Relaxed structures: PbO2

Biaxial strain was applied to PbO2 in the (100) plane. Positive strain is tensile. The atoms and the rest of the lattice relaxed, so that the only stress is the imposed one.

PbO2 (I41/amd), relaxed in LDA (CP2K):
{"group": "I4_1/amd", "origin": 2, "cell": {"a": 4.121, "c": 10.684}, "sites": [["O", "8e", 0, 0.25, 0.0749], ["Pb", "4a", 0, 0.25, 0.875]]}

PbO2 (I41/amd), -3% biaxial strain in the (100) plane, relaxed in r2SCAN (our DFT code):
{"group": "Imma", "cell": {"a": 4.101, "b": 4.323, "c": 10.426}, "sites": [["O", "4e", 0, 0.25, 0.4176], ["O", "4e", 0, 0.25, 0.8293], ["Pb", "4e", 0, 0.25, 0.6213]]}

PbO2 (I41/amd), -3% biaxial strain in the (100) plane, relaxed in PBEsol (our DFT code):
{"group": "Imma", "cell": {"a": 4.112, "b": 4.334, "c": 10.454}, "sites": [["O", "4e", 0, 0.25, 0.418], ["O", "4e", 0, 0.25, 0.8286], ["Pb", "4e", 0, 0.25, 0.6212]]}

PbO2 (I41/amd), -3% biaxial strain in the (100) plane, relaxed in LDA (CP2K):
{"group": "Imma", "cell": {"a": 3.997, "b": 4.211, "c": 10.364}, "sites": [["O", "4e", 0, 0.25, 0.4204], ["O", "4e", 0, 0.25, 0.8269], ["Pb", "4e", 0, 0.25, 0.6214]]}

PbO2 (I41/amd), -1.5% biaxial strain in the (100) plane, relaxed in r2SCAN (our DFT code):
{"group": "Imma", "cell": {"a": 4.164, "b": 4.276, "c": 10.587}, "sites": [["O", "4e", 0, 0.25, 0.4205], ["O", "4e", 0, 0.25, 0.8282], ["Pb", "4e", 0, 0.25, 0.6232]]}

PbO2 (I41/amd), -1.5% biaxial strain in the (100) plane, relaxed in PBEsol (our DFT code):
{"group": "Imma", "cell": {"a": 4.176, "b": 4.287, "c": 10.616}, "sites": [["O", "4e", 0, 0.25, 0.421], ["O", "4e", 0, 0.25, 0.8276], ["Pb", "4e", 0, 0.25, 0.6231]]}

PbO2 (I41/amd), -1.5% biaxial strain in the (100) plane, relaxed in LDA (CP2K):
{"group": "Imma", "cell": {"a": 4.059, "b": 4.166, "c": 10.524}, "sites": [["O", "4e", 0, 0.25, 0.0771], ["O", "4e", 0, 0.25, 0.6741], ["Pb", "4e", 0, 0.25, 0.8768]]}

PbO2 (I41/amd), +1.5% biaxial strain in the (100) plane, relaxed in r2SCAN (our DFT code):
{"group": "Imma", "cell": {"a": 4.178, "b": 4.291, "c": 10.909}, "sites": [["O", "4e", 0, 0.25, 0.4241], ["O", "4e", 0, 0.25, 0.825], ["Pb", "4e", 0, 0.25, 0.6232]]}

PbO2 (I41/amd), +1.5% biaxial strain in the (100) plane, relaxed in PBEsol (our DFT code):
{"group": "Imma", "cell": {"a": 4.19, "b": 4.303, "c": 10.939}, "sites": [["O", "4e", 0, 0.25, 0.4246], ["O", "4e", 0, 0.25, 0.8244], ["Pb", "4e", 0, 0.25, 0.6232]]}

PbO2 (I41/amd), +1.5% biaxial strain in the (100) plane, relaxed in LDA (CP2K):
{"group": "Imma", "cell": {"a": 4.074, "b": 4.183, "c": 10.844}, "sites": [["O", "4e", 0, 0.25, 0.4262], ["O", "4e", 0, 0.25, 0.8231], ["Pb", "4e", 0, 0.25, 0.6232]]}

PbO2 (I41/amd), +3% biaxial strain in the (100) plane, relaxed in LDA (CP2K):
{"group": "Imma", "cell": {"a": 4.025, "b": 4.245, "c": 11.005}, "sites": [["O", "4e", 0, 0.25, 0.4273], ["O", "4e", 0, 0.25, 0.8216], ["Pb", "4e", 0, 0.25, 0.6213]]}

PbO2 (I41/amd), +3% biaxial strain in the (100) plane, other dimensions held, relaxed in LDA (CP2K):
{"group": "Imma", "cell": {"a": 4.121, "b": 4.245, "c": 11.005}, "sites": [["O", "4e", 0, 0.25, 0.4276], ["O", "4e", 0, 0.25, 0.8218], ["Pb", "4e", 0, 0.25, 0.6231]]}
